Relaxed structures: CsRbTeF6

Biaxial strain was applied to CsRbTeF6 in the (0001) plane. Positive strain is tensile. Indices refer to the conventional cell of the ordered crystal (P3). The atoms and the rest of the lattice relaxed, so that the only stress is the imposed one.

CsRbTeF6 (P3), relaxed in vdW-DF3-opt1 (Quantum ESPRESSO) (doubtful: it relaxed to a cell whose proportions differ from the given one's by over 8%):
{"group": "P3", "cell": {"a": 6.434, "c": 4.601}, "sites": [["Cs", "1a", 0, 0, 0.0169], ["F", "3d", 0.0218, 0.5248, 0.0856], ["F", "3d", 0.3735, 0.175, 0.5434], ["Rb", "1b", "1/3", "2/3", 0.594], ["Te", "1c", "2/3", "1/3", 0.267]]}

CsRbTeF6 (P3), relaxed in r2SCAN+SOC (our DFT code):
{"group": "P3", "cell": {"a": 6.658, "c": 4.404}, "sites": [["Cs", "1a", 0, 0, 0.9993], ["F", "3d", 0.022, 0.57, 0.1111], ["F", "3d", 0.4112, 0.1644, 0.5289], ["Rb", "1b", "1/3", "2/3", 0.6085], ["Te", "1c", "2/3", "1/3", 0.2372]]}

CsRbTeF6 (P3), relaxed in LDA (CP2K):
{"group": "P3", "cell": {"a": 6.493, "c": 4.287}, "sites": [["Cs", "1a", 0, 0, 0.0125], ["F", "3d", 0.0257, 0.5659, 0.0926], ["F", "3d", 0.3923, 0.1558, 0.5455], ["Rb", "1b", "1/3", "2/3", 0.5963], ["Te", "1c", "2/3", "1/3", 0.2417]]}

CsRbTeF6 (P3), -1% biaxial strain in the (0001) plane, relaxed in r2SCAN (our DFT code):
{"group": "P3", "cell": {"a": 6.59, "c": 4.452}, "sites": [["Cs", "1a", 0, 0, 0.9999], ["F", "3d", 0.025, 0.5658, 0.1111], ["F", "3d", 0.4075, 0.1667, 0.5281], ["Rb", "1b", "1/3", "2/3", 0.6083], ["Te", "1c", "2/3", "1/3", 0.2389]]}

CsRbTeF6 (P3), -1% biaxial strain in the (0001) plane, relaxed in PBEsol (our DFT code):
{"group": "P3", "cell": {"a": 6.549, "c": 4.519}, "sites": [["Cs", "1a", 0, 0, 0.0018], ["F", "3d", 0.0223, 0.5651, 0.1053], ["F", "3d", 0.4007, 0.1614, 0.5321], ["Rb", "1b", "1/3", "2/3", 0.6033], ["Te", "1c", "2/3", "1/3", 0.2476]]}

CsRbTeF6 (P3), -1% biaxial strain in the (0001) plane, relaxed in r2SCAN+SOC (our DFT code):
{"group": "P3", "cell": {"a": 6.592, "c": 4.451}, "sites": [["Cs", "1a", 0, 0, 0.0002], ["F", "3d", 0.0251, 0.5663, 0.1111], ["F", "3d", 0.4078, 0.1664, 0.5279], ["Rb", "1b", "1/3", "2/3", 0.609], ["Te", "1c", "2/3", "1/3", 0.2386]]}

CsRbTeF6 (P3), -1% biaxial strain in the (0001) plane, relaxed in LDA (CP2K):
{"group": "P3", "cell": {"a": 6.428, "c": 4.36}, "sites": [["Cs", "1a", 0, 0, 0.0141], ["F", "3d", 0.0281, 0.5551, 0.0915], ["F", "3d", 0.3861, 0.162, 0.5445], ["Rb", "1b", "1/3", "2/3", 0.5956], ["Te", "1c", "2/3", "1/3", 0.2473]]}

CsRbTeF6 (P3), -0.5% biaxial strain in the (0001) plane, relaxed in r2SCAN (our DFT code):
{"group": "P3", "cell": {"a": 6.623, "c": 4.429}, "sites": [["Cs", "1a", 0, 0, 0.9998], ["F", "3d", 0.0234, 0.5676, 0.1109], ["F", "3d", 0.4093, 0.1656, 0.5286], ["Rb", "1b", "1/3", "2/3", 0.6084], ["Te", "1c", "2/3", "1/3", 0.2382]]}

CsRbTeF6 (P3), -0.5% biaxial strain in the (0001) plane, relaxed in PBEsol (our DFT code):
{"group": "P3", "cell": {"a": 6.582, "c": 4.493}, "sites": [["Cs", "1a", 0, 0, 0.0017], ["F", "3d", 0.0209, 0.5673, 0.1055], ["F", "3d", 0.4027, 0.1604, 0.5324], ["Rb", "1b", "1/3", "2/3", 0.6032], ["Te", "1c", "2/3", "1/3", 0.2464]]}

CsRbTeF6 (P3), -0.5% biaxial strain in the (0001) plane, relaxed in r2SCAN+SOC (our DFT code):
{"group": "P3", "cell": {"a": 6.625, "c": 4.427}, "sites": [["Cs", "1a", 0, 0, 0.9998], ["F", "3d", 0.0236, 0.5682, 0.1111], ["F", "3d", 0.4095, 0.1654, 0.5284], ["Rb", "1b", "1/3", "2/3", 0.6086], ["Te", "1c", "2/3", "1/3", 0.2379]]}

CsRbTeF6 (P3), -0.5% biaxial strain in the (0001) plane, relaxed in LDA (CP2K):
{"group": "P3", "cell": {"a": 6.46, "c": 4.32}, "sites": [["Cs", "1a", 0, 0, 0.0132], ["F", "3d", 0.0273, 0.5617, 0.0925], ["F", "3d", 0.3896, 0.1586, 0.5449], ["Rb", "1b", "1/3", "2/3", 0.596], ["Te", "1c", "2/3", "1/3", 0.2437]]}

CsRbTeF6 (P3), +0.5% biaxial strain in the (0001) plane, relaxed in r2SCAN (our DFT code):
{"group": "P3", "cell": {"a": 6.69, "c": 4.382}, "sites": [["Cs", "1a", 0, 0, 0.999], ["F", "3d", 0.0204, 0.5712, 0.1108], ["F", "3d", 0.4126, 0.1636, 0.5295], ["Rb", "1b", "1/3", "2/3", 0.6082], ["Te", "1c", "2/3", "1/3", 0.2368]]}

CsRbTeF6 (P3), +0.5% biaxial strain in the (0001) plane, relaxed in PBEsol (our DFT code):
{"group": "P3", "cell": {"a": 6.648, "c": 4.444}, "sites": [["Cs", "1a", 0, 0, 0.0006], ["F", "3d", 0.0182, 0.5713, 0.106], ["F", "3d", 0.4067, 0.1585, 0.533], ["Rb", "1b", "1/3", "2/3", 0.603], ["Te", "1c", "2/3", "1/3", 0.2442]]}

CsRbTeF6 (P3), +0.5% biaxial strain in the (0001) plane, relaxed in vdW-DF3-opt1 (Quantum ESPRESSO):
{"group": "P3", "cell": {"a": 6.47, "c": 4.556}, "sites": [["Cs", "1a", 0, 0, 0.016], ["F", "3d", 0.0227, 0.5356, 0.0876], ["F", "3d", 0.3779, 0.1693, 0.5432], ["Rb", "1b", "1/3", "2/3", 0.5943], ["Te", "1c", "2/3", "1/3", 0.2621]]}

CsRbTeF6 (P3), +0.5% biaxial strain in the (0001) plane, relaxed in r2SCAN+SOC (our DFT code):
{"group": "P3", "cell": {"a": 6.691, "c": 4.382}, "sites": [["Cs", "1a", 0, 0, 0.9989], ["F", "3d", 0.0205, 0.5717, 0.111], ["F", "3d", 0.4129, 0.1635, 0.5293], ["Rb", "1b", "1/3", "2/3", 0.6083], ["Te", "1c", "2/3", "1/3", 0.2366]]}

CsRbTeF6 (P3), +0.5% biaxial strain in the (0001) plane, relaxed in LDA (CP2K):
{"group": "P3", "cell": {"a": 6.525, "c": 4.258}, "sites": [["Cs", "1a", 0, 0, 0.0134], ["F", "3d", 0.0248, 0.5673, 0.0929], ["F", "3d", 0.3939, 0.1561, 0.5456], ["Rb", "1b", "1/3", "2/3", 0.5963], ["Te", "1c", "2/3", "1/3", 0.2396]]}

CsRbTeF6 (P3), +1% biaxial strain in the (0001) plane, relaxed in r2SCAN (our DFT code):
{"group": "P3", "cell": {"a": 6.723, "c": 4.361}, "sites": [["Cs", "1a", 0, 0, 0.9986], ["F", "3d", 0.0189, 0.5728, 0.1108], ["F", "3d", 0.4143, 0.1628, 0.53], ["Rb", "1b", "1/3", "2/3", 0.608], ["Te", "1c", "2/3", "1/3", 0.2362]]}

CsRbTeF6 (P3), +1% biaxial strain in the (0001) plane, relaxed in PBEsol (our DFT code):
{"group": "P3", "cell": {"a": 6.681, "c": 4.421}, "sites": [["Cs", "1a", 0, 0, 0.0003], ["F", "3d", 0.0168, 0.573, 0.1062], ["F", "3d", 0.4085, 0.1578, 0.5334], ["Rb", "1b", "1/3", "2/3", 0.6028], ["Te", "1c", "2/3", "1/3", 0.2432]]}

CsRbTeF6 (P3), +1% biaxial strain in the (0001) plane, relaxed in vdW-DF3-opt1 (Quantum ESPRESSO):
{"group": "P3", "cell": {"a": 6.502, "c": 4.517}, "sites": [["Cs", "1a", 0, 0, 0.0162], ["F", "3d", 0.023, 0.5431, 0.0889], ["F", "3d", 0.3815, 0.1657, 0.543], ["Rb", "1b", "1/3", "2/3", 0.5948], ["Te", "1c", "2/3", "1/3", 0.258]]}

CsRbTeF6 (P3), +1% biaxial strain in the (0001) plane, relaxed in r2SCAN+SOC (our DFT code):
{"group": "P3", "cell": {"a": 6.725, "c": 4.36}, "sites": [["Cs", "1a", 0, 0, 0.9984], ["F", "3d", 0.019, 0.5733, 0.111], ["F", "3d", 0.4146, 0.1627, 0.5298], ["Rb", "1b", "1/3", "2/3", 0.6081], ["Te", "1c", "2/3", "1/3", 0.236]]}

CsRbTeF6 (P3), +1% biaxial strain in the (0001) plane, relaxed in LDA (CP2K):
{"group": "P3", "cell": {"a": 6.558, "c": 4.225}, "sites": [["Cs", "1a", 0, 0, 0.0119], ["F", "3d", 0.0235, 0.5712, 0.0937], ["F", "3d", 0.3968, 0.154, 0.5461], ["Rb", "1b", "1/3", "2/3", 0.5966], ["Te", "1c", "2/3", "1/3", 0.237]]}

CsRbTeF6 (P3), +1% biaxial strain in the (0001) plane, other dimensions held, relaxed in r2SCAN (our DFT code):
{"group": "P3", "cell": {"a": 6.723, "c": 4.405}, "sites": [["Cs", "1a", 0, 0, 0.9981], ["F", "3d", 0.0188, 0.572, 0.1117], ["F", "3d", 0.4141, 0.1632, 0.5286], ["Rb", "1b", "1/3", "2/3", 0.6081], ["Te", "1c", "2/3", "1/3", 0.2378]]}

CsRbTeF6 (P3), +1% biaxial strain in the (0001) plane, other dimensions held, relaxed in PBEsol (our DFT code):
{"group": "P3", "cell": {"a": 6.681, "c": 4.468}, "sites": [["Cs", "1a", 0, 0, 0.9995], ["F", "3d", 0.0164, 0.5723, 0.107], ["F", "3d", 0.4082, 0.1578, 0.5321], ["Rb", "1b", "1/3", "2/3", 0.6026], ["Te", "1c", "2/3", "1/3", 0.2453]]}

CsRbTeF6 (P3), +1% biaxial strain in the (0001) plane, other dimensions held, relaxed in vdW-DF3-opt1 (Quantum ESPRESSO):
{"group": "P3", "cell": {"a": 6.502, "c": 4.594}, "sites": [["Cs", "1a", 0, 0, 0.0142], ["F", "3d", 0.0206, 0.5373, 0.0887], ["F", "3d", 0.3788, 0.1673, 0.5418], ["Rb", "1b", "1/3", "2/3", 0.5953], ["Te", "1c", "2/3", "1/3", 0.2638]]}

CsRbTeF6 (P3), +1% biaxial strain in the (0001) plane, other dimensions held, relaxed in r2SCAN+SOC (our DFT code):
{"group": "P3", "cell": {"a": 6.725, "c": 4.404}, "sites": [["Cs", "1a", 0, 0, 0.9981], ["F", "3d", 0.0189, 0.5725, 0.1119], ["F", "3d", 0.4144, 0.1631, 0.5284], ["Rb", "1b", "1/3", "2/3", 0.6082], ["Te", "1c", "2/3", "1/3", 0.2376]]}

CsRbTeF6 (P3), +1% biaxial strain in the (0001) plane, other dimensions held, relaxed in LDA (CP2K):
{"group": "P3", "cell": {"a": 6.558, "c": 4.287}, "sites": [["Cs", "1a", 0, 0, 0.0089], ["F", "3d", 0.0228, 0.5698, 0.0945], ["F", "3d", 0.3959, 0.1537, 0.5447], ["Rb", "1b", "1/3", "2/3", 0.597], ["Te", "1c", "2/3", "1/3", 0.2413]]}
